Relaxed structures: W5Ag3

Films of W5Ag3 were cut with (010) or (100) faces. Each has the bulk's composition, and bare surfaces. Indices refer to the conventional cell of the ordered crystal (Immm). On the cubic axes of the simpler crystal in which Ag and W aren't told apart, (010) is of the type {110} and (100) is of the type {100}. The in-plane lattice was held at the bulk's, and all atoms relaxed.

W5Ag3 (Immm), relaxed in PBEsol:
{"group": "Immm", "cell": {"a": 3.326, "b": 4.514, "c": 16.971}, "sites": [["Ag", "2c", 0, 0, 0.5], ["Ag", "4j", 0, 0.5, 0.1258], ["W", "2a", 0, 0, 0], ["W", "4i", 0, 0, 0.2417], ["W", "4j", 0, 0.5, 0.3774]]}

The (010) surface of W5Ag3 (Immm), 11.3 Å film, relaxed in r2SCAN:
40
Lattice="17.1461 0 0 0 3.3082 0 0 0 22.0181" pbc="T T F"
Ag 2.265 0 6.314
Ag 14.882 0 6.314
W 8.573 1.654 6.302
Ag 0 1.654 6.381
W 6.542 0 6.476
W 10.604 0 6.476
W 4.575 1.654 6.715
W 12.572 1.654 6.715
W 2.078 1.654 8.65
W 15.068 1.654 8.65
W 0 0 8.684
Ag 8.573 0 8.662
W 4.187 0 8.764
W 12.959 0 8.764
Ag 6.475 1.654 8.782
Ag 10.671 1.654 8.782
Ag 2.154 0 11.009
W 6.46 0 11.009
W 10.686 0 11.009
Ag 14.992 0 11.009
Ag 0 1.654 11.009
W 4.418 1.654 11.009
W 8.573 1.654 11.009
W 12.728 1.654 11.009
Ag 6.475 1.654 13.236
Ag 10.671 1.654 13.236
W 0 0 13.334
W 4.187 0 13.254
W 12.959 0 13.254
Ag 8.573 0 13.356
W 2.078 1.654 13.368
W 15.068 1.654 13.368
W 4.575 1.654 15.303
W 12.572 1.654 15.303
W 6.542 0 15.542
W 10.604 0 15.542
Ag 0 1.654 15.637
Ag 2.265 0 15.704
Ag 14.882 0 15.704
W 8.573 1.654 15.716

The (010) surface of W5Ag3 (Immm), 11.3 Å film, relaxed in PBEsol:
40
Lattice="16.9706 0 0 0 3.3262 0 0 0 22.0181" pbc="T T F"
Ag 2.232 0 6.401
Ag 14.739 0 6.401
W 8.485 1.663 6.411
W 6.472 0 6.515
W 10.499 0 6.515
Ag 0 1.663 6.45
W 4.514 1.663 6.763
W 12.457 1.663 6.763
W 0 0 8.709
Ag 8.485 0 8.714
W 2.053 1.663 8.697
W 14.917 1.663 8.697
W 4.145 0 8.786
W 12.825 0 8.786
Ag 6.408 1.663 8.8
Ag 10.563 1.663 8.8
Ag 2.129 0 11.009
W 6.393 0 11.009
W 10.577 0 11.009
Ag 14.842 0 11.009
Ag 0 1.663 11.009
W 4.366 1.663 11.009
W 8.485 1.663 11.009
W 12.605 1.663 11.009
W 4.145 0 13.232
W 12.825 0 13.232
Ag 6.408 1.663 13.218
Ag 10.563 1.663 13.218
W 0 0 13.309
Ag 8.485 0 13.304
W 2.053 1.663 13.321
W 14.917 1.663 13.321
W 4.514 1.663 15.255
W 12.457 1.663 15.255
W 6.472 0 15.503
W 10.499 0 15.503
Ag 2.232 0 15.617
Ag 14.739 0 15.617
Ag 0 1.663 15.568
W 8.485 1.663 15.607

The (100) surface of W5Ag3 (Immm), 8.3 Å film, relaxed in r2SCAN:
40
Lattice="17.1461 0 0 0 4.573 0 0 0 19.6672" pbc="T T F"
Ag 0 2.287 6.265
Ag 6.496 0 6.419
Ag 10.65 0 6.419
W 2.058 0 6.709
W 15.088 0 6.709
W 8.573 2.287 6.684
W 4.462 2.287 6.816
W 12.684 2.287 6.816
W 4.176 0 8.09
W 12.97 0 8.09
Ag 2.007 2.287 8.114
Ag 15.139 2.287 8.114
W 0 0 8.175
Ag 8.573 0 8.184
W 6.526 2.287 8.193
W 10.62 2.287 8.193
W 2.229 0 9.834
Ag 6.378 0 9.834
Ag 10.768 0 9.834
W 14.917 0 9.834
Ag 0 2.287 9.834
W 4.257 2.287 9.834
W 8.573 2.287 9.834
W 12.889 2.287 9.834
W 0 0 11.492
Ag 8.573 0 11.483
W 6.526 2.287 11.475
W 10.62 2.287 11.475
W 4.176 0 11.577
W 12.97 0 11.577
Ag 2.007 2.287 11.554
Ag 15.139 2.287 11.554
W 4.462 2.287 12.851
W 12.684 2.287 12.851
W 2.058 0 12.958
W 15.088 0 12.958
W 8.573 2.287 12.983
Ag 6.496 0 13.248
Ag 10.65 0 13.248
Ag 0 2.287 13.402

The (100) surface of W5Ag3 (Immm), 8.3 Å film, relaxed in PBEsol:
40
Lattice="16.9706 0 0 0 4.514 0 0 0 19.6672" pbc="T T F"
Ag 0 2.257 6.304
Ag 6.444 0 6.403
Ag 10.527 0 6.403
W 2.024 0 6.676
W 14.946 0 6.676
W 8.485 2.257 6.665
W 4.416 2.257 6.75
W 12.555 2.257 6.75
W 4.14 0 8.061
W 12.83 0 8.061
Ag 2.019 2.257 8.128
Ag 14.952 2.257 8.128
W 0 0 8.177
Ag 8.485 0 8.197
W 6.441 2.257 8.171
W 10.53 2.257 8.171
W 2.218 0 9.834
Ag 6.303 0 9.834
Ag 10.667 0 9.834
W 14.752 0 9.834
Ag 0 2.257 9.834
W 4.247 2.257 9.834
W 8.485 2.257 9.834
W 12.723 2.257 9.834
W 0 0 11.49
Ag 8.485 0 11.47
Ag 2.019 2.257 11.54
W 6.441 2.257 11.496
W 10.53 2.257 11.496
Ag 14.952 2.257 11.54
W 4.14 0 11.606
W 12.83 0 11.606
W 4.416 2.257 12.917
W 12.555 2.257 12.917
W 2.024 0 12.992
W 14.946 0 12.992
W 8.485 2.257 13.003
Ag 6.444 0 13.264
Ag 10.527 0 13.264
Ag 0 2.257 13.363
